Relaxed structures: Ga2PAs

In Ga2PAs, every Ga atom was replaced by Al or In. Each began in the structure of Ga2PAs, and the atoms and the lattice relaxed within its symmetry.

Ga2PAs (Cm), relaxed in rSCAN (GPAW):
{"group": "Cm", "cell": {"a": 13.076, "b": 3.944, "c": 6.831, "beta": 100.03}, "sites": [["As", "2a", 0.0635, 0, 0.6904], ["As", "2a", 0.312, 0, 0.4354], ["Ga", "2a", 0.0024, 0.5, 0.4936], ["Ga", "2a", 0.2463, 0.5, 0.2426], ["Ga", "2a", 0.2537, 0, 0.7577], ["Ga", "2a", 0.4977, 0.5, 0.0061], ["P", "2a", 0.0614, 0.5, 0.1843], ["P", "2a", 0.313, 0.5, 0.9401]]}

Ga2PAs (Cm), relaxed in PBE+D3(BJ) (CP2K):
{"group": "Cm", "cell": {"a": 13.064, "b": 3.942, "c": 6.823, "beta": 100.02}, "sites": [["As", "2a", 0.0638, 0, 0.6902], ["As", "2a", 0.3121, 0, 0.4355], ["Ga", "2a", 0.0029, 0.5, 0.4929], ["Ga", "2a", 0.2457, 0.5, 0.2428], ["Ga", "2a", 0.2543, 0, 0.759], ["Ga", "2a", 0.4972, 0.5, 0.0056], ["P", "2a", 0.0611, 0.5, 0.1831], ["P", "2a", 0.3129, 0.5, 0.9408]]}

Al2PAs (Cm), relaxed in PBE (VASP):
{"group": "Cm", "cell": {"a": 13.168, "b": 3.972, "c": 6.88, "beta": 100.03}, "sites": [["Al", "2a", 0.0026, 0.5, 0.4928], ["Al", "2a", 0.2459, 0.5, 0.2415], ["Al", "2a", 0.2541, 0, 0.7587], ["Al", "2a", 0.4975, 0.5, 0.0069], ["As", "2a", 0.0637, 0, 0.691], ["As", "2a", 0.3118, 0, 0.4352], ["P", "2a", 0.0612, 0.5, 0.1837], ["P", "2a", 0.3132, 0.5, 0.9402]]}

Al2PAs (Cm), relaxed in rSCAN (GPAW):
{"group": "Cm", "cell": {"a": 13.067, "b": 3.942, "c": 6.826, "beta": 100.03}, "sites": [["Al", "2a", 0.0023, 0.5, 0.4935], ["Al", "2a", 0.2463, 0.5, 0.2422], ["Al", "2a", 0.2538, 0, 0.7579], ["Al", "2a", 0.4977, 0.5, 0.0063], ["As", "2a", 0.0636, 0, 0.6907], ["As", "2a", 0.3119, 0, 0.4353], ["P", "2a", 0.0613, 0.5, 0.1841], ["P", "2a", 0.3131, 0.5, 0.94]]}

Al2PAs (Cm), relaxed in PBE+D3(BJ) (CP2K):
{"group": "Cm", "cell": {"a": 13.037, "b": 3.933, "c": 6.811, "beta": 100.04}, "sites": [["Al", "2a", 0.0026, 0.5, 0.493], ["Al", "2a", 0.2459, 0.5, 0.2416], ["Al", "2a", 0.2541, 0, 0.7585], ["Al", "2a", 0.4975, 0.5, 0.0069], ["As", "2a", 0.0637, 0, 0.6911], ["As", "2a", 0.3119, 0, 0.4352], ["P", "2a", 0.0612, 0.5, 0.1837], ["P", "2a", 0.3131, 0.5, 0.9401]]}

In2PAs (Cm), relaxed in PBE (VASP):
{"group": "Cm", "cell": {"a": 14.24, "b": 4.293, "c": 7.442, "beta": 100.03}, "sites": [["As", "2a", 0.0637, 0, 0.691], ["As", "2a", 0.3121, 0, 0.4355], ["In", "2a", 0.0026, 0.5, 0.4932], ["In", "2a", 0.2461, 0.5, 0.2423], ["In", "2a", 0.2539, 0, 0.7578], ["In", "2a", 0.4975, 0.5, 0.0062], ["P", "2a", 0.0612, 0.5, 0.1838], ["P", "2a", 0.313, 0.5, 0.9401]]}

Al2PAs (Cm), held on the lattice of Ga2PAs, relaxed in PBE (VASP):
{"group": "Cm", "cell": {"a": 13.182, "b": 3.977, "c": 6.889, "beta": 100.03}, "sites": [["Al", "2a", 0.0026, 0.5, 0.4928], ["Al", "2a", 0.246, 0.5, 0.2415], ["Al", "2a", 0.2541, 0, 0.7587], ["Al", "2a", 0.4975, 0.5, 0.0069], ["As", "2a", 0.0637, 0, 0.6909], ["As", "2a", 0.3118, 0, 0.4352], ["P", "2a", 0.0612, 0.5, 0.1838], ["P", "2a", 0.3131, 0.5, 0.9402]]}

Al2PAs (Cm), held on the lattice of Ga2PAs, relaxed in PBE+D3(BJ) (CP2K):
{"group": "Cm", "cell": {"a": 13.065, "b": 3.943, "c": 6.824, "beta": 100.01}, "sites": [["Al", "2a", 0.0026, 0.5, 0.493], ["Al", "2a", 0.2459, 0.5, 0.2417], ["Al", "2a", 0.2541, 0, 0.7585], ["Al", "2a", 0.4975, 0.5, 0.0069], ["As", "2a", 0.0637, 0, 0.6911], ["As", "2a", 0.3119, 0, 0.4351], ["P", "2a", 0.0612, 0.5, 0.1836], ["P", "2a", 0.3131, 0.5, 0.9401]]}
